Relaxed structures: Mg4TaNbN6

Biaxial strain was applied to Mg4TaNbN6 in the (100) plane. Positive strain is tensile. Indices refer to the conventional cell of the ordered crystal (Cm). The atoms and the rest of the lattice relaxed, so that the only stress is the imposed one.

Mg4TaNbN6 (Cm), +0.8% biaxial strain in the (100) plane, relaxed in r2SCAN:
{"group": "Cm", "cell": {"a": 5.911, "b": 10.207, "c": 5.282, "beta": 90.03}, "sites": [["Mg", "4b", 0.1628, 0.1693, 0.4997], ["Mg", "4b", 0.3377, 0.3304, 0.0012], ["N", "2a", 0.1506, 0.5, 0.1235], ["N", "2a", 0.3475, 0, 0.6258], ["N", "4b", 0.1769, 0.1556, 0.1018], ["N", "4b", 0.3231, 0.3449, 0.6011], ["Nb", "2a", 0.169, 0.5, 0.5017], ["Ta", "2a", 0.3318, 0, 0.0006]]}

Mg4TaNbN6 (Cm), +0.8% biaxial strain in the (100) plane, relaxed in PBEsol:
{"group": "Cm", "cell": {"a": 5.935, "b": 10.235, "c": 5.209, "beta": 90.01}, "sites": [["Mg", "4b", 0.1627, 0.1695, 0.503], ["Mg", "4b", 0.3377, 0.3304, 0.0043], ["N", "2a", 0.1506, 0.5, 0.1213], ["N", "2a", 0.348, 0, 0.6227], ["N", "4b", 0.1767, 0.1556, 0.0994], ["N", "4b", 0.3232, 0.3451, 0.5988], ["Nb", "2a", 0.1686, 0.5, 0.5027], ["Ta", "2a", 0.3323, 0, 0.0016]]}

Mg4TaNbN6 (Cm), +1.6% biaxial strain in the (100) plane, relaxed in r2SCAN:
{"group": "Cm", "cell": {"a": 5.869, "b": 10.288, "c": 5.324, "beta": 90.03}, "sites": [["Mg", "4b", 0.1632, 0.1698, 0], ["Mg", "4b", 0.3363, 0.3306, 0.5015], ["N", "2a", 0.1531, 0.5, 0.3727], ["N", "2a", 0.3487, 0, 0.875], ["N", "4b", 0.1781, 0.1547, 0.3981], ["N", "4b", 0.3218, 0.3449, 0.8974], ["Nb", "2a", 0.3309, 0, 0.499], ["Ta", "2a", 0.1684, 0.5, 0]]}

Mg4TaNbN6 (Cm), +1.6% biaxial strain in the (100) plane, relaxed in PBEsol:
{"group": "Cm", "cell": {"a": 5.889, "b": 10.316, "c": 5.251, "beta": 90.02}, "sites": [["Mg", "4b", 0.1633, 0.1698, 0.9971], ["Mg", "4b", 0.3363, 0.3304, 0.4985], ["N", "2a", 0.1527, 0.5, 0.3756], ["N", "2a", 0.3486, 0, 0.8771], ["N", "4b", 0.1782, 0.1545, 0.4002], ["N", "4b", 0.322, 0.3448, 0.8996], ["Nb", "2a", 0.3313, 0, 0.4982], ["Ta", "2a", 0.1679, 0.5, 0.9992]]}

Mg4TaNbN6 (Cm), +2.4% biaxial strain in the (100) plane, relaxed in r2SCAN:
{"group": "Cm", "cell": {"a": 5.829, "b": 10.369, "c": 5.366, "beta": 90.04}, "sites": [["Mg", "4b", 0.1641, 0.1699, 0.0012], ["Mg", "4b", 0.3354, 0.3304, 0.5027], ["N", "2a", 0.1536, 0.5, 0.3712], ["N", "2a", 0.3481, 0, 0.8736], ["N", "4b", 0.1794, 0.1543, 0.3974], ["N", "4b", 0.3206, 0.3453, 0.8967], ["Nb", "2a", 0.3308, 0, 0.4997], ["Ta", "2a", 0.1685, 0.5, 0.0006]]}

Mg4TaNbN6 (Cm), +2.4% biaxial strain in the (100) plane, relaxed in PBEsol:
{"group": "Cm", "cell": {"a": 5.845, "b": 10.398, "c": 5.292, "beta": 90.02}, "sites": [["Mg", "4b", 0.1643, 0.17, 0.9985], ["Mg", "4b", 0.3353, 0.3303, 0.4998], ["N", "2a", 0.1534, 0.5, 0.374], ["N", "2a", 0.3478, 0, 0.8756], ["N", "4b", 0.1795, 0.1541, 0.3993], ["N", "4b", 0.3207, 0.3453, 0.8986], ["Nb", "2a", 0.3311, 0, 0.4989], ["Ta", "2a", 0.1681, 0.5, 0.9999]]}

Mg4TaNbN6 (Cm), +2.4% biaxial strain in the (100) plane, other dimensions held, relaxed in r2SCAN:
{"group": "Cm", "cell": {"a": 5.953, "b": 10.369, "c": 5.366, "beta": 90.02}, "sites": [["Mg", "4b", 0.1626, 0.1695, 0.0001], ["Mg", "4b", 0.3369, 0.3309, 0.5017], ["N", "2a", 0.1504, 0.5, 0.3704], ["N", "2a", 0.3516, 0, 0.8728], ["N", "4b", 0.1787, 0.1538, 0.3993], ["N", "4b", 0.3213, 0.3457, 0.8986], ["Nb", "2a", 0.3316, 0, 0.4985], ["Ta", "2a", 0.1678, 0.5, 0.9995]]}

Mg4TaNbN6 (Cm), +2.4% biaxial strain in the (100) plane, other dimensions held, relaxed in PBEsol:
{"group": "Cm", "cell": {"a": 5.981, "b": 10.398, "c": 5.292, "beta": 90.0}, "sites": [["Mg", "4b", 0.1631, 0.1693, 0.5014], ["Mg", "4b", 0.3374, 0.3304, 0.0028], ["N", "2a", 0.1483, 0.5, 0.1252], ["N", "2a", 0.3502, 0, 0.6268], ["N", "4b", 0.1786, 0.1543, 0.0992], ["N", "4b", 0.3213, 0.3464, 0.5985], ["Nb", "2a", 0.168, 0.5, 0.5023], ["Ta", "2a", 0.3328, 0, 0.0013]]}
